Ge3Ti5C5Sn3 (P3m1)

Ge3Ti5C5Sn3 was derived from Ge3Si5C5Sn3 (P3m1; itself made from SiC by substitution) by replacing Si by Ti.

Method
We optimised the atoms and lattice with plane-wave rev-vdW-DF2 in VASP, keeping the symmetry. We then ran rSCAN (VASP) on the result.

Computing times, on virtual CPUs of a shared server
Method | k-points | Work | Runs | Total CPU time
rev-vdW-DF2 (VASP) | 10×10×1 or 11×11×1 | 4 cells of 16 atoms, relaxed | 27 | 9.1 h
rSCAN (VASP) | 10×10×1 or 11×11×1 | 4 cells of 16 atoms, fixed geometry | 15 | 3.7 h
This crystal was computed as one of a series. A total includes any relaxation, mostly from another method's geometry, and further runs for band edges, spin states, other properties or references, whose cells and meshes can differ.

A machine-learned potential finds that this structure, once disturbed, distorts and gains at least 144 meV per atom. The formation energy's elemental references include diamond-cubic C. The density of states is a broadened average over interpolated bands, and can be 20% or more from the value at the Fermi level itself.

Properties
Property | Method and value
Formation energy (eV/atom) | rev-vdW-DF2 gives 0.275
Volume per atom (Å³) | rev-vdW-DF2 gives 17.37
Density of states within 0.4 eV of E_F (states/eV per atom) | rev-vdW-DF2 gives 0.55, rSCAN gives 0.47

It has no band gap in rev-vdW-DF2, and the states at the Fermi level are mainly Ti d.

Stability
In rev-vdW-DF2 it is unstable against its elements.

Structure
The crystal is trigonal (P3m1). Its primitive cell in extended XYZ format, in Å:
16
Lattice="2.9088 0 -1.6794 -2.9088 0 -1.6794 0 28.4411 0" pbc="T T T"
C 0.97 10.689 -1.679
C 0 23.888 0
C 0.97 26.604 -1.679
C 0.97 20.838 -1.679
C 0 13.343 0
Ti 0.97 24.562 -1.679
Ti 0.97 18.856 -1.679
Ti -0.97 27.188 -1.679
Ti 0 11.308 0
Ti 0 3.268 0
Ge 0 5.784 0
Ge -0.97 16.886 -1.679
Ge -0.97 1.367 -1.679
Sn 0 21.694 0
Sn 0.97 8.453 -1.679
Sn -0.97 14.189 -1.679